Relaxed structures: ZnTe

In ZnTe, a fraction x of the Te atoms was replaced by Se. Every composition used one cell of 12 atoms with 6 of these sites, and the atoms and the lattice relaxed.

ZnTe (C222), relaxed in r2SCAN (VASP):
{"group": "C222", "cell": {"a": 4.299, "b": 7.445, "c": 9.716}, "sites": [["Te", "2b", 0, 0.5, 0], ["Te", "4k", 0.25, 0.25, 0.6667], ["Zn", "2c", 0, 0.5, 0.5], ["Zn", "4k", 0.25, 0.25, 0.1668]]}

ZnTe (C222), relaxed in PBEsol (GPAW):
{"group": "C222", "cell": {"a": 4.257, "b": 7.371, "c": 9.547}, "sites": [["Te", "2b", 0, 0.5, 0], ["Te", "4k", 0.25, 0.25, 0.6667], ["Zn", "2c", 0, 0.5, 0.5], ["Zn", "4k", 0.25, 0.25, 0.1667]]}

ZnTe (C222), relaxed in LDA (VASP):
{"group": "C222", "cell": {"a": 4.227, "b": 7.319, "c": 9.473}, "sites": [["Te", "2b", 0, 0.5, 0], ["Te", "4k", 0.25, 0.25, 0.6667], ["Zn", "2c", 0, 0.5, 0.5], ["Zn", "4k", 0.25, 0.25, 0.1667]]}

ZnTe (C222), relaxed in PBEsol+D3 (SIESTA):
{"group": "C222", "cell": {"a": 4.222, "b": 7.31, "c": 9.715}, "sites": [["Te", "2b", 0, 0.5, 0], ["Te", "4k", 0.25, 0.25, 0.6667], ["Zn", "2c", 0, 0.5, 0.5], ["Zn", "4k", 0.25, 0.25, 0.1667]]}

Zn6Te5Se (I222), relaxed in PBEsol (GPAW):
{"group": "I222", "cell": {"a": 4.236, "b": 7.245, "c": 18.875}, "sites": [["Se", "2d", 0, 0.5, 0], ["Te", "2b", 0, 0.5, 0.5], ["Te", "8k", 0.2423, 0.2428, 0.3352], ["Zn", "4j", 0, 0.5, 0.2525], ["Zn", "8k", 0.238, 0.261, 0.08]]}

Zn3TeSe2 (I212121), relaxed in PBEsol (GPAW):
{"group": "I2_12_12_1", "cell": {"a": 4.081, "b": 6.95, "c": 18.321}, "sites": [["Se", "4b", 0.25, 0.0108, 0.5], ["Se", "4c", 0, 0.25, 0.3341], ["Te", "4c", 0, 0.25, 0.8363], ["Zn", "4a", 0.2107, 0, 0.25], ["Zn", "4c", 0, 0.25, 0.0734], ["Zn", "4c", 0, 0.25, 0.5868]]}

Zn3TeSe2 (I212121), relaxed in LDA (VASP):
{"group": "I2_12_12_1", "cell": {"a": 4.05, "b": 6.896, "c": 18.152}, "sites": [["Se", "4b", 0.25, 0.0111, 0.5], ["Se", "4c", 0, 0.25, 0.3341], ["Te", "4c", 0, 0.25, 0.8363], ["Zn", "4a", 0.2101, 0, 0.25], ["Zn", "4c", 0, 0.25, 0.0731], ["Zn", "4c", 0, 0.25, 0.5868]]}

Zn3TeSe2 (I212121), relaxed in PBEsol+D3 (SIESTA):
{"group": "I2_12_12_1", "cell": {"a": 4.049, "b": 6.902, "c": 18.642}, "sites": [["Se", "4b", 0.25, 0.0104, 0], ["Se", "4c", 0, 0.25, 0.8349], ["Te", "4c", 0, 0.25, 0.3355], ["Zn", "4a", 0.2046, 0, 0.75], ["Zn", "4c", 0, 0.25, 0.0859], ["Zn", "4c", 0, 0.25, 0.5741]]}

Zn6TeSe5 (C2), relaxed in PBEsol (GPAW):
{"group": "C2", "cell": {"a": 7.933, "b": 18.126, "c": 4.014, "beta": 119.69}, "sites": [["Se", "2a", 0, 0.5005, 0], ["Se", "2b", 0, 0.168, 0.5], ["Se", "2b", 0, 0.6694, 0.5], ["Se", "4c", 0.2443, 0.3314, 0.4994], ["Te", "2a", 0, 0.9995, 0], ["Zn", "2a", 0, 0.2485, 0], ["Zn", "2a", 0, 0.7515, 0], ["Zn", "2b", 0, 0.4188, 0.5], ["Zn", "2b", 0, 0.9079, 0.5], ["Zn", "4c", 0.242, 0.5866, 0.4737]]}

ZnSe (C222), relaxed in r2SCAN (VASP):
{"group": "C222", "cell": {"a": 3.966, "b": 6.866, "c": 9.085}, "sites": [["Se", "2b", 0, 0.5, 0], ["Se", "4k", 0.25, 0.25, 0.6667], ["Zn", "2c", 0, 0.5, 0.5], ["Zn", "4k", 0.25, 0.25, 0.1667]]}

ZnSe (C222), relaxed in PBEsol (GPAW):
{"group": "C222", "cell": {"a": 3.943, "b": 6.826, "c": 8.965}, "sites": [["Se", "2b", 0, 0.5, 0], ["Se", "4k", 0.25, 0.25, 0.6667], ["Zn", "2c", 0, 0.5, 0.5], ["Zn", "4k", 0.25, 0.25, 0.1667]]}

ZnSe (C222), relaxed in PBEsol+D3 (SIESTA):
{"group": "C222", "cell": {"a": 3.904, "b": 6.761, "c": 9.165}, "sites": [["Se", "2b", 0, 0.5, 0], ["Se", "4k", 0.25, 0.25, 0.6667], ["Zn", "2c", 0, 0.5, 0.5], ["Zn", "4k", 0.25, 0.25, 0.1666]]}
